Relaxed structures: LaAg2Si2

Films of LaAg2Si2 with (100) faces were cut to different thicknesses. Each has the bulk's composition, and bare surfaces. The in-plane lattice was held at the bulk's, and all atoms relaxed.

LaAg2Si2 (I4/mmm), relaxed in LDA (our DFT code):
{"group": "I4/mmm", "cell": {"a": 4.229, "c": 10.405}, "sites": [["Ag", "4d", 0, 0.5, 0.25], ["La", "2a", 0, 0, 0], ["Si", "4e", 0, 0, 0.3881]]}

LaAg2Si2 (I4/mmm), relaxed in r2SCAN+D3(BJ)+SOC (our DFT code):
{"group": "I4/mmm", "cell": {"a": 4.282, "c": 10.575}, "sites": [["Ag", "4d", 0, 0.5, 0.25], ["La", "2a", 0, 0, 0], ["Si", "4e", 0, 0, 0.3899]]}

The (100) surface of LaAg2Si2 (I4/mmm), 4.3 Å film, relaxed in r2SCAN (our DFT code):
10
Lattice="10.6378 0 0 0 4.3119 0 0 0 15.1295" pbc="T T F"
Ag 2.546 0 6.492
Ag 8.092 0 6.492
Si 1.181 2.156 6.641
Si 9.457 2.156 6.641
La 5.319 2.156 6.65
La 0 0 8.479
Si 4.138 0 8.489
Si 6.5 0 8.489
Ag 2.773 2.156 8.637
Ag 7.865 2.156 8.637

The (100) surface of LaAg2Si2 (I4/mmm), 4.3 Å film, relaxed in PBEsol (VASP):
10
Lattice="10.5281 0 0 0 4.2573 0 0 0 15.1295" pbc="T T F"
Ag 2.53 0 6.491
Ag 7.998 0 6.491
Si 1.19 2.129 6.632
Si 9.338 2.129 6.632
La 5.264 2.129 6.664
La 0 0 8.465
Si 4.074 0 8.497
Si 6.454 0 8.497
Ag 2.734 2.129 8.639
Ag 7.794 2.129 8.639

The (100) surface of LaAg2Si2 (I4/mmm), 4.3 Å film, relaxed in LDA (our DFT code):
10
Lattice="10.4049 0 0 0 4.2289 0 0 0 15.1295" pbc="T T F"
Ag 2.509 0 6.524
Ag 7.896 0 6.524
Si 1.183 2.114 6.605
Si 9.222 2.114 6.605
La 5.202 2.114 6.669
La 0 0 8.46
Si 4.019 0 8.524
Si 6.386 0 8.524
Ag 2.694 2.114 8.605
Ag 7.711 2.114 8.605

The (100) surface of LaAg2Si2 (I4/mmm), 4.3 Å film, relaxed in r2SCAN+D3(BJ)+SOC (our DFT code):
10
Lattice="10.5746 0 0 0 4.2821 0 0 0 15.1295" pbc="T T F"
Ag 2.546 0 6.487
Ag 8.028 0 6.487
Si 1.178 2.141 6.62
La 5.287 2.141 6.64
Si 9.396 2.141 6.62
La 0 0 8.489
Si 4.109 0 8.51
Si 6.465 0 8.51
Ag 2.741 2.141 8.643
Ag 7.834 2.141 8.643

The (100) surface of LaAg2Si2 (I4/mmm), 6.4 Å film, relaxed in r2SCAN (our DFT code):
15
Lattice="10.6378 0 0 0 4.3119 0 0 0 17.2589" pbc="T T F"
Si 1.152 2.156 6.382
Si 9.486 2.156 6.382
Ag 2.507 0 6.567
Ag 8.131 0 6.567
La 5.319 2.156 6.687
La 0 0 8.629
Si 4.143 0 8.629
Si 6.495 0 8.629
Ag 2.597 2.156 8.629
Ag 8.04 2.156 8.629
La 5.319 2.156 10.572
Ag 2.507 0 10.692
Ag 8.131 0 10.692
Si 1.152 2.156 10.877
Si 9.486 2.156 10.877

The (100) surface of LaAg2Si2 (I4/mmm), 6.4 Å film, relaxed in PBEsol (VASP):
15
Lattice="10.5281 0 0 0 4.2573 0 0 0 17.2589" pbc="T T F"
Si 1.16 2.129 6.407
Si 9.368 2.129 6.407
Ag 2.501 0 6.578
Ag 8.027 0 6.578
La 5.264 2.129 6.684
La 0 0 8.629
Si 4.089 0 8.629
Si 6.439 0 8.629
Ag 2.582 2.129 8.629
Ag 7.946 2.129 8.629
La 5.264 2.129 10.575
Ag 2.501 0 10.681
Ag 8.027 0 10.681
Si 1.16 2.129 10.852
Si 9.368 2.129 10.852

The (100) surface of LaAg2Si2 (I4/mmm), 6.4 Å film, relaxed in LDA (our DFT code):
15
Lattice="10.4049 0 0 0 4.2289 0 0 0 17.2589" pbc="T T F"
Si 1.157 2.114 6.422
Si 9.248 2.114 6.422
Ag 2.478 0 6.606
Ag 7.926 0 6.606
La 5.202 2.114 6.672
La 0 0 8.629
Si 4.038 0 8.629
Si 6.367 0 8.629
Ag 2.561 2.114 8.629
Ag 7.844 2.114 8.629
La 5.202 2.114 10.587
Ag 2.478 0 10.653
Ag 7.926 0 10.653
Si 1.157 2.114 10.837
Si 9.248 2.114 10.837

The (100) surface of LaAg2Si2 (I4/mmm), 6.4 Å film, relaxed in r2SCAN+D3(BJ)+SOC (our DFT code):
15
Lattice="10.5746 0 0 0 4.2821 0 0 0 17.2589" pbc="T T F"
Si 1.152 2.141 6.379
Si 9.423 2.141 6.379
Ag 2.506 0 6.562
Ag 8.068 0 6.562
La 5.287 2.141 6.669
La 0 0 8.629
Si 4.117 0 8.629
Si 6.458 0 8.629
Ag 2.582 2.141 8.629
Ag 7.993 2.141 8.629
La 5.287 2.141 10.59
Ag 2.506 0 10.697
Ag 8.068 0 10.697
Si 1.152 2.141 10.88
Si 9.423 2.141 10.88

The (100) surface of LaAg2Si2 (I4/mmm), 8.5 Å film, relaxed in r2SCAN (our DFT code):
20
Lattice="10.6378 0 0 0 4.3119 0 0 0 19.3884" pbc="T T F"
Si 1.151 2.156 6.418
Si 9.487 2.156 6.418
Ag 2.469 0 6.545
Ag 8.168 0 6.545
La 5.319 2.156 6.62
Si 4.144 0 8.524
Si 6.494 0 8.524
La 0 0 8.685
Ag 2.633 2.156 8.661
Ag 8.005 2.156 8.661
Ag 2.686 0 10.727
Ag 7.952 0 10.727
La 5.319 2.156 10.704
Si 1.175 2.156 10.864
Si 9.462 2.156 10.864
La 0 0 12.769
Ag 2.85 2.156 12.843
Ag 7.788 2.156 12.843
Si 4.168 0 12.97
Si 6.47 0 12.97

The (100) surface of LaAg2Si2 (I4/mmm), 8.5 Å film, relaxed in PBEsol (VASP):
20
Lattice="10.5281 0 0 0 4.2573 0 0 0 19.3884" pbc="T T F"
Si 1.162 2.129 6.448
Si 9.367 2.129 6.448
Ag 2.471 0 6.57
Ag 8.057 0 6.57
La 5.264 2.129 6.634
Si 4.091 0 8.555
Si 6.437 0 8.555
La 0 0 8.694
Ag 2.611 2.129 8.664
Ag 7.917 2.129 8.664
Ag 2.653 0 10.725
Ag 7.875 0 10.725
La 5.264 2.129 10.694
Si 1.173 2.129 10.834
Si 9.355 2.129 10.834
La 0 0 12.755
Ag 2.793 2.129 12.818
Ag 7.735 2.129 12.818
Si 4.102 0 12.94
Si 6.426 0 12.94

The (100) surface of LaAg2Si2 (I4/mmm), 8.5 Å film, relaxed in LDA (our DFT code):
20
Lattice="10.4049 0 0 0 4.2289 0 0 0 19.3884" pbc="T T F"
Si 1.16 2.114 6.464
Si 9.245 2.114 6.464
Ag 2.45 0 6.605
Ag 7.955 0 6.605
La 5.202 2.114 6.636
Si 4.039 0 8.57
Si 6.366 0 8.57
La 0 0 8.695
Ag 2.585 2.114 8.67
Ag 7.82 2.114 8.67
Ag 2.617 0 10.718
Ag 7.788 0 10.718
La 5.202 2.114 10.693
Si 1.163 2.114 10.819
Si 9.242 2.114 10.819
La 0 0 12.752
Ag 2.752 2.114 12.783
Ag 7.653 2.114 12.783
Si 4.043 0 12.925
Si 6.362 0 12.925

The (100) surface of LaAg2Si2 (I4/mmm), 8.5 Å film, relaxed in r2SCAN+D3(BJ)+SOC (our DFT code):
20
Lattice="10.5746 0 0 0 4.2821 0 0 0 19.3884" pbc="T T F"
Si 1.151 2.141 6.417
Si 9.424 2.141 6.417
Ag 2.472 0 6.549
Ag 8.103 0 6.549
La 5.287 2.141 6.605
Si 4.119 0 8.533
Si 6.456 0 8.533
La 0 0 8.685
Ag 2.617 2.141 8.663
Ag 7.957 2.141 8.663
Ag 2.67 0 10.725
Ag 7.905 0 10.725
La 5.287 2.141 10.704
Si 1.169 2.141 10.855
Si 9.406 2.141 10.855
La 0 0 12.783
Ag 2.815 2.141 12.84
Ag 7.759 2.141 12.84
Si 4.137 0 12.971
Si 6.438 0 12.971
